Relaxed structures: PbBrI

Sheets with different numbers of (0001) layers were taken from layered PbBrI, stacked as in the bulk. Each sheet stands free in vacuum, and its atoms and in-plane lattice relaxed.

PbBrI (R3m), relaxed in rev-vdW-DF2 (Quantum ESPRESSO):
{"group": "R3m", "cell": {"a": 4.499, "c": 20.083}, "sites": [["Br", "3a", 0, 0, 0.2467], ["I", "3a", 0, 0, 0.7583], ["Pb", "3a", 0, 0, 0.995]]}

A sheet of PbBrI (R3m), 1 layer, relaxed in rev-vdW-DF2 (Quantum ESPRESSO):
3
Lattice="4.4794 0 0 -2.2397 3.8793 0 0 0 16.5732" pbc="T T F"
I 2.24 1.293 6.478
Pb 0 0 8.442
Br 0 2.586 10.091

A sheet of PbBrI (R3m), 2 layers, relaxed in rev-vdW-DF2 (Quantum ESPRESSO):
6
Lattice="4.4883 0 0 -2.2441 3.8869 0 0 0 23.2622" pbc="T T F"
I 2.244 1.296 6.461
Pb 0 0 8.418
Br 0 2.591 10.056
I 0 0 13.199
Pb 0 2.591 15.156
Br 2.244 1.296 16.798

A sheet of PbBrI (R3m), 3 layers, relaxed in rev-vdW-DF2 (Quantum ESPRESSO):
9
Lattice="4.4934 0 0 -2.2467 3.8914 0 0 0 29.9511" pbc="T T F"
I 2.247 1.297 6.461
Pb 0 0 8.416
Br 0 2.594 10.05
I 0 0 13.181
Pb 0 2.594 15.133
Br 2.247 1.297 16.765
I 0 2.594 19.892
Pb 2.247 1.297 21.846
Br 0 0 23.485
